Crystal record: BaCaHg2Bi4 (Imma)

BaCaHg2Bi4 was built from BaMgBi2 (P4/nmm) by replacing 50% of the Ba by Ca in an ordered pattern, then replacing Mg by Cd, then replacing Cd by Hg.

Structure relaxed by PBEsol in the program VASP. Relaxed separately: the machine-learned potential PET-OMAD-S and r2SCAN (VASP).

Computing times, on virtual CPUs of a shared AMD EPYC server
Method | k-points | One run
PBEsol (VASP) | 5×5×5 | 3.1 min on 16 CPUs
r2SCAN (VASP) | 5×5×5 | 5 min on 16 CPUs
MGGAC (VASP) | 5×5×5 | 3.8 min on 16 CPUs
HSE06 (VASP) | 3×3×3 | 45 min on 16 CPUs
PET-OMAD-S | n/a | under 1 s on 1 CPU
One run is the wall time to compute the 16-atom cell from scratch, at fixed geometry with those k-points, plus any analysis of its bands, orbitals and charges, which differs between methods.

The density of states is a broadened average over interpolated bands, and can be 20% or more from the value at the Fermi level itself.

The crystal is orthorhombic (Imma). Its primitive cell in fractional coordinates:
a, b, c = 6.875, 6.885, 11.076 Å; α, β, γ = 108.11°, 108.08°, 90°
Hg 0.9786 0 0
Hg 0.5214 0.5 0
Hg 0.9786 0.5 0
Hg 0.5214 0 0
Ca 0.8691 0.8691 0.2381
Ca 0.6309 0.1309 0.7619
Ba 0.3694 0.3694 0.2388
Ba 0.1306 0.6306 0.7612
Bi 0.25 0.2257 0.5
Bi 0.75 0.7743 0.5
Bi 0.25 0.7743 0.5
Bi 0.75 0.2257 0.5
Bi 0.1558 0.1558 0.8115
Bi 0.6422 0.6422 0.7844
Bi 0.3442 0.8442 0.1885
Bi 0.8578 0.3578 0.2156

Property | PBEsol | PET-OMAD-S | r2SCAN
Formation energy (eV/atom) | −0.490 | −0.476 | n/a
Volume per atom (Å³) | 29.44 | 29.55 | 31.30
Bulk modulus (GPa) | n/a | 39 | n/a
Density of states within 0.4 eV of E_F (states/eV per atom) | 0.46 | n/a | 0.41

It has no band gap in PBEsol, and the states at the Fermi level are mainly Bi p.

At 0 K, PET-OMAD-S finds no imaginary vibration in a supercell of 64 atoms.